Ga8P2As4BiSb (I-42m)

Ga8P2As4BiSb was modelled from Ga4PAs2Sb (P-4m2; itself made from GaAs by substitution) by replacing 50% of the Sb by Bi in an ordered pattern.

How was it computed?
VASP relaxed the cell in r2SCAN, with PBE PAW potentials (P, Ga_d, As, Sb, Bi_d), a 450 eV cutoff, Gaussian smearing of 0.02 eV. That geometry also served for G0W0@r2SCAN (VASP).

Computing times, on virtual CPUs of a shared Intel Xeon server
Method | k-points | One run
r2SCAN (VASP) | 5×5×5 | 5.2 min on 4 CPUs
TASK (VASP) | 5×5×5 | 4.2 min on 4 CPUs
HSE06 (VASP) | 3×3×3 | 11 min on 16 CPUs
G0W0@r2SCAN (VASP) | 3×3×3 | 40 min on 16 CPUs
evGW@r2SCAN (VASP) | 2×2×2 | 14 min on 16 CPUs
One run is the wall time to compute the 16-atom cell from scratch, at fixed geometry with those k-points, plus any analysis of its bands, orbitals and charges, which differs between methods.

The G0W0@r2SCAN gap is rough, as its basis and k-mesh aren't fully converged. Spin-orbit coupling is left out of the properties listed below, though the crystal holds Bi and Sb. The formation energy's elemental references include orthorhombic P.

Where are the atoms?
The crystal is tetragonal (I-42m). Its primitive cell in fractional coordinates:
a, b, c = 5.751, 5.751, 12.216 Å; α, β, γ = 103.61°, 103.61°, 90°
P 0.9993 0.4993 0.9986
P 0.5007 0.0007 0.0014
Ga 0.0679 0.0763 0.6441
Ga 0.5763 0.5679 0.6441
Ga 0.6917 0.1917 0.8872
Ga 0.1954 0.6954 0.8872
Ga 0.8083 0.8046 0.1128
Ga 0.3046 0.3083 0.1128
Ga 0.4321 0.9321 0.3559
Ga 0.9237 0.4237 0.3559
As 0.1173 0.1173 0.2345
As 0.6173 0.6173 0.2345
As 0.3827 0.3827 0.7655
As 0.8827 0.8827 0.7655
Bi 0.25 0.75 0.5
Sb 0.75 0.25 0.5

What does the calculation predict?
Band gap (eV): r2SCAN gives 0.41, G0W0@r2SCAN gives 0.98
Formation energy (eV/atom): r2SCAN gives −0.340
Volume per atom (Å³): r2SCAN gives 23.81
Harmonic-mean electron mass (m_e): r2SCAN gives 0.035

In r2SCAN the conduction edge is mainly Ga s and As s. evGW@r2SCAN tends to overestimate gaps. The self-consistent evGW@r2SCAN in the program VASP gives a band gap of 1.03 eV. Local-orbital optB88-vdW in the program SIESTA disagrees on the band gap, giving 0.00 eV. LDA in the program GPAW disagrees on the band gap, giving 0.00 eV.

What is known of its stability?
At 0 K, the machine-learned potential PET-MAD-S 1.6 finds no imaginary vibration in a supercell of 64 atoms.